Relaxed structures: Hf4ZrC5

Films of Hf4ZrC5 with (110) faces were cut to different thicknesses. Each has the bulk's composition, and bare surfaces. Indices refer to the conventional cell of the ordered crystal (C2/m). On the cubic axes of the simpler crystal in which Zr and Hf aren't told apart, (110) is of the type {321}. The in-plane lattice was held at the bulk's, and all atoms relaxed.

The (110) surface of Hf4ZrC5 (C2/m), 6.2 Å film, relaxed in PBEsol:
20
Lattice="5.6576 0 0 -1.8852 7.0547 0 0 0 18.5584" pbc="T T F"
C 0.987 0.758 6.689
Hf 2.837 4.398 6.68
C 3.692 2.628 7.235
Hf -0.047 6.015 7.307
Zr 4.761 0.631 7.686
C 1.046 4.113 7.716
Hf 1.886 1.961 8.262
C 3.772 5.512 8.274
Hf -0.936 3.514 8.964
C 0.935 7.033 9.009
C 0.007 1.535 9.549
Hf 1.878 5.054 9.595
C 2.828 3.056 10.284
Hf -0.944 6.607 10.296
C -0.104 4.455 10.843
Zr 3.724 0.882 10.872
Hf 0.989 2.553 11.251
C 2.908 5.941 11.324
C 1.84 0.755 11.87
Hf 3.762 4.17 11.878

The (110) surface of Hf4ZrC5 (C2/m), 9.3 Å film, relaxed in PBEsol:
30
Lattice="5.6576 0 0 -1.8852 7.0547 0 0 0 21.6455" pbc="T T F"
C 0.99 0.754 6.674
Hf 2.858 4.402 6.682
C 3.704 2.635 7.235
Hf -0.04 6.011 7.295
Zr 4.755 0.631 7.683
C 1.062 4.111 7.7
Hf 1.886 1.966 8.311
C 3.787 5.512 8.308
C 0.922 7.034 8.948
Hf -0.931 3.513 8.993
C -0.006 1.528 9.546
Hf 1.89 5.056 9.616
C 2.816 3.025 10.231
Hf -0.959 6.545 10.254
Zr 3.771 1.009 10.823
C -0.001 4.536 10.823
Hf 0.958 2.527 11.392
C 2.84 6.048 11.414
Hf 3.766 4.017 12.029
C 1.89 0.489 12.1
C 4.735 2.039 12.698
Hf 0.93 5.56 12.653
Hf -0.002 0.052 13.335
C 1.869 3.561 13.338
C -1.063 4.961 13.946
Zr 2.787 1.387 13.962
Hf 0.039 3.062 14.351
C 1.952 6.437 14.411
C 0.894 1.264 14.971
Hf 2.798 4.671 14.963

The (110) surface of Hf4ZrC5 (C2/m), 12.3 Å film, relaxed in PBEsol:
40
Lattice="5.6576 0 0 -1.8852 7.0547 0 0 0 24.7327" pbc="T T F"
C 0.998 0.75 6.672
Hf 2.864 4.401 6.68
C 3.704 2.635 7.23
Hf -0.039 6.005 7.292
Zr 4.76 0.631 7.684
C 1.064 4.109 7.698
Hf 1.889 1.968 8.31
C 3.788 5.511 8.306
C 0.922 7.028 8.944
Hf -0.933 3.51 9.006
C -0.01 1.527 9.532
Hf 1.891 5.042 9.623
C 2.827 3.031 10.225
Hf -0.955 6.543 10.249
Zr 3.76 1.004 10.82
C 0.001 4.536 10.823
Hf 0.955 2.52 11.434
C 2.844 6.044 11.431
C 1.87 0.499 12.042
Hf 3.776 4.022 12.049
C 4.728 2.024 12.69
Hf 0.937 5.555 12.683
Hf 5.643 0.002 13.299
C 1.869 3.534 13.302
Zr 2.838 1.518 13.913
C -0.946 5.041 13.91
Hf 0.01 3.035 14.483
C 1.886 6.546 14.507
Hf 2.822 4.535 15.11
C 0.95 0.996 15.2
Hf -0.012 6.067 15.727
C 3.791 2.549 15.788
Hf 4.709 0.554 16.423
C 0.925 4.067 16.427
Zr 1.838 1.892 17.049
C 3.649 5.468 17.035
Hf -0.906 3.572 17.441
C 1.009 6.942 17.503
C -0.058 1.772 18.06
Hf 1.849 5.176 18.053
